Relaxed structures: Sr2CaGa2P4

A uniaxial stress strained Sr2CaGa2P4 along [100]. Positive strain is tensile. Indices refer to the conventional cell of the ordered crystal (P1). The atoms and the rest of the lattice relaxed, so that the only stress is the imposed one.

Sr2CaGa2P4 (P1), relaxed in r2SCAN (VASP):
18
Lattice="0.0176 -8.2569 0.0051 -0.0525 -2.0001 7.9679 -6.5906 0.0173 -0.0119" pbc="T T T"
Ga -2.73 -2.803 0.642
P -0.451 -2.112 0.581
Sr -1.648 -7.622 0.79
P -3.133 -5 1.643
P -3.817 -1.038 1.871
Sr -6.337 -4.671 1.994
Ga -6.049 -1.317 2.589
P -0.108 -7.46 3.551
Ca -3.562 -7.216 3.926
Sr -3.084 -3.055 4.032
P -6.451 -2.798 4.472
Ga -0.584 -8.944 5.408
P -2.894 -9.112 6.009
Sr -0.262 -5.608 5.995
P -3.524 -5.217 6.304
Ca -4.994 -2.611 7.149
Ga -3.891 -7.387 7.302
P -6.109 -8.185 7.393

Sr2CaGa2P4 (P1), +0.5% uniaxial strain along [100], relaxed in r2SCAN (VASP):
18
Lattice="0.0264 -8.2466 0.0011 -0.0474 -1.9936 7.9565 -6.6249 0.0244 -0.0148" pbc="T T T"
Ga -2.74 -2.795 0.638
P -0.456 -2.107 0.579
Sr -1.648 -7.61 0.787
P -3.146 -4.993 1.638
P -3.838 -1.032 1.863
Sr -6.353 -4.655 1.987
Ga -6.075 -1.307 2.58
P -0.09 -7.448 3.54
Ca -3.59 -7.2 3.916
Sr -3.085 -3.045 4.023
P -6.483 -2.786 4.464
Ga -0.576 -8.93 5.397
P -2.892 -9.093 5.996
Sr -0.264 -5.6 5.984
P -3.535 -5.201 6.292
Ca -5.015 -2.599 7.135
Ga -3.903 -7.373 7.288
P -6.125 -8.168 7.377

Sr2CaGa2P4 (P1), +0.5% uniaxial strain along [100], relaxed in PBEsol (VASP):
18
Lattice="0.0047 -8.1785 -0.0041 -0.0666 -1.9723 7.8907 -6.5469 0.007 -0.0025" pbc="T T T"
Ga -2.713 -2.776 0.632
P -0.435 -2.095 0.555
Sr -1.651 -7.556 0.771
P -3.114 -4.965 1.645
P -3.788 -1.012 1.863
Sr -6.299 -4.632 1.987
Ga -6.014 -1.312 2.578
P -0.13 -7.369 3.503
Ca -3.554 -7.134 3.889
Sr -3.066 -3.027 3.987
P -6.414 -2.801 4.447
Ga -0.609 -8.862 5.349
P -2.917 -9.037 5.939
Sr -0.283 -5.559 5.927
P -3.526 -5.15 6.223
Ca -4.974 -2.589 7.083
Ga -3.889 -7.307 7.236
P -6.101 -8.112 7.343

Sr2CaGa2P4 (P1), +1% uniaxial strain along [100], relaxed in r2SCAN (VASP):
18
Lattice="0.0357 -8.2365 -0.003 -0.0416 -1.9871 7.9451 -6.6579 0.0321 -0.0181" pbc="T T T"
Ga -2.75 -2.787 0.634
P -0.461 -2.102 0.577
Sr -1.646 -7.597 0.784
P -3.157 -4.986 1.634
P -3.858 -1.027 1.856
Sr -6.367 -4.638 1.978
Ga -6.099 -1.297 2.57
P -0.071 -7.437 3.529
Ca -3.617 -7.184 3.906
Sr -3.083 -3.035 4.014
P -6.512 -2.773 4.456
Ga -0.566 -8.916 5.386
P -2.887 -9.073 5.983
Sr -0.268 -5.592 5.973
P -3.545 -5.186 6.279
Ca -5.033 -2.587 7.121
Ga -3.912 -7.358 7.274
P -6.139 -8.15 7.36

Sr2CaGa2P4 (P1), +1% uniaxial strain along [100], relaxed in PBEsol (VASP):
18
Lattice="0.0143 -8.1684 -0.0084 -0.0612 -1.9657 7.8793 -6.5794 0.0148 -0.0054" pbc="T T T"
Ga -2.722 -2.768 0.628
P -0.44 -2.089 0.552
Sr -1.649 -7.542 0.769
P -3.126 -4.958 1.64
P -3.807 -1.007 1.856
Sr -6.313 -4.614 1.979
Ga -6.037 -1.302 2.568
P -0.11 -7.358 3.492
Ca -3.581 -7.119 3.88
Sr -3.065 -3.017 3.978
P -6.444 -2.787 4.438
Ga -0.599 -8.848 5.337
P -2.913 -9.017 5.927
Sr -0.286 -5.551 5.916
P -3.536 -5.135 6.211
Ca -4.993 -2.577 7.069
Ga -3.899 -7.293 7.222
P -6.115 -8.093 7.327

Sr2CaGa2P4 (P1), +1.5% uniaxial strain along [100], relaxed in r2SCAN (VASP):
18
Lattice="0.0444 -8.2258 -0.0071 -0.0359 -1.9805 7.9341 -6.6908 0.0393 -0.0215" pbc="T T T"
Ga -2.76 -2.78 0.631
P -0.466 -2.097 0.575
Sr -1.646 -7.583 0.781
P -3.17 -4.979 1.629
P -3.879 -1.022 1.849
Sr -6.379 -4.621 1.97
Ga -6.124 -1.286 2.562
P -0.054 -7.424 3.519
Ca -3.643 -7.168 3.897
Sr -3.08 -3.025 4.004
P -6.542 -2.76 4.448
Ga -0.557 -8.902 5.376
P -2.884 -9.052 5.97
Sr -0.273 -5.584 5.963
P -3.554 -5.17 6.267
Ca -5.052 -2.576 7.106
P -6.154 -8.132 7.344
Ga -3.923 -7.343 7.26

Sr2CaGa2P4 (P1), +1.5% uniaxial strain along [100], relaxed in PBEsol (VASP):
18
Lattice="0.0238 -8.1579 -0.013 -0.0556 -1.9586 7.8678 -6.612 0.0226 -0.0085" pbc="T T T"
P -0.445 -2.083 0.549
Ga -2.732 -2.76 0.623
Sr -1.648 -7.528 0.767
P -3.138 -4.95 1.635
P -3.826 -1.001 1.848
Sr -6.326 -4.596 1.971
Ga -6.061 -1.291 2.558
P -0.091 -7.346 3.481
Ca -3.607 -7.103 3.87
Sr -3.063 -3.006 3.969
P -6.474 -2.773 4.43
Ga -0.59 -8.833 5.326
P -2.909 -8.997 5.914
Sr -0.289 -5.543 5.906
P -3.545 -5.119 6.198
Ca -5.012 -2.564 7.055
Ga -3.909 -7.278 7.208
P -6.129 -8.075 7.31

Sr2CaGa2P4 (P1), +1.5% uniaxial strain along [100], other dimensions held, relaxed in r2SCAN (VASP):
18
Lattice="0.0173 -8.2564 0.0052 -0.054 -2 7.9671 -6.6908 0.0173 -0.0118" pbc="T T T"
Ga -2.766 -2.801 0.642
P -0.469 -2.108 0.582
Sr -1.673 -7.618 0.797
P -3.189 -5.002 1.641
P -3.881 -1.039 1.864
Sr -6.409 -4.666 1.992
Ga -6.128 -1.316 2.582
P -0.09 -7.462 3.548
Ca -3.659 -7.219 3.932
Sr -3.111 -3.053 4.029
P -6.554 -2.793 4.471
Ga -0.598 -8.943 5.408
P -2.926 -9.108 6.012
Sr -0.286 -5.611 5.995
P -3.579 -5.216 6.308
Ca -5.071 -2.612 7.147
Ga -3.962 -7.393 7.304
P -6.197 -8.191 7.391

Sr2CaGa2P4 (P1), +1.5% uniaxial strain along [100], other dimensions held, relaxed in PBEsol (VASP):
18
Lattice="-0.0045 -8.1886 0.0001 -0.0728 -1.9789 7.902 -6.612 -0.0003 0.0002" pbc="T T T"
Ga -2.736 -2.782 0.636
P -0.447 -2.096 0.558
Sr -1.676 -7.564 0.782
P -3.158 -4.974 1.647
P -3.829 -1.019 1.863
Sr -6.357 -4.643 1.993
Ga -6.066 -1.322 2.579
P -0.13 -7.383 3.511
Ca -3.62 -7.154 3.905
Sr -3.093 -3.036 3.994
P -6.485 -2.808 4.454
Ga -0.632 -8.874 5.36
Sr -0.302 -5.569 5.938
P -2.951 -9.053 5.957
P -3.568 -5.167 6.241
Ca -5.03 -2.602 7.095
Ga -3.95 -7.328 7.251
P -6.173 -8.135 7.357
